Crystal record: Ti3Mo (Imma)

The starting structure is a calculated one from the Alexandria database (agm005543059).

Structure relaxed by r2SCAN in our DFT code. Also run on that structure: LDA+SOC (our DFT code). Relaxed separately: the hybrid HSE06 (our DFT code) and PBEsol (VASP).

Computing times, on virtual CPUs of a shared AMD EPYC server
Method | k-points | One run
r2SCAN (our DFT code) | 9×9×9 | 78 s on 1 CPU
r2SCAN (VASP) | 9×9×9 | not given
PBEsol (VASP) | 9×9×9 | not given
LDA+SOC (our DFT code) | 9×9×9 | 1.7 min on 4 CPUs
r2SCAN+D3(BJ)-ATM+SOC (our DFT code) | 9×9×9 | 1.7 min on 2 CPUs
HSEsol (our DFT code) | 7×7×7 | 67 s on 6 CPUs
HSE06 (our DFT code) | 7×7×7 | 46 s on 6 CPUs
One run is the wall time to compute the 8-atom cell from scratch, at fixed geometry with those k-points, plus any analysis of its bands, orbitals and charges, which differs between methods.

HSE06 tends to make a metal's bands too wide and its moments too large, so a GGA is often nearer to measurement. The density of states is a broadened average over interpolated bands, and can be 20% or more from the value at the Fermi level itself. A review of the runs doubts the density of states from r2SCAN (our DFT code), as the average over energy may be far from the value at the Fermi level itself, and can even change the other way.

The crystal is orthorhombic (Imma). Its primitive cell in JSON:
{"lattice_angstrom": [[-3.2446, 3.299, 3.0817], [3.2446, -3.299, 3.0817], [3.2446, 3.299, -3.0817]], "species": ["Ti", "Ti", "Ti", "Ti", "Ti", "Ti", "Mo", "Mo"], "fractional": [[0.29, 0.04, 0.25], [0.71, 0.96, 0.75], [0.7727, 0.5, 0.7727], [0.2273, 0.5, 0.2273], [0.2273, 0.0, 0.7273], [0.7727, 0.0, 0.2727], [0.7273, 0.4773, 0.25], [0.2727, 0.5227, 0.75]]}

Formation energy (eV/atom): r2SCAN gives 0.011, HSE06 gives 0.042, PBEsol gives −0.005
Volume per atom (Å³): r2SCAN gives 16.49, HSE06 gives 16.47, PBEsol gives 15.83
Density of states within 0.4 eV of E_F (states/eV per atom): r2SCAN gives 1.26, HSE06 gives 0.74, PBEsol gives 1.51, LDA+SOC gives 1.43

It has no band gap in r2SCAN, and the states at the Fermi level are mainly Ti d. It has none in HSEsol or HSE06 either.

At 0 K, the hybrid HSEsol in our DFT code finds no imaginary vibration at the zone centre, though HSE06 finds it unstable against strain.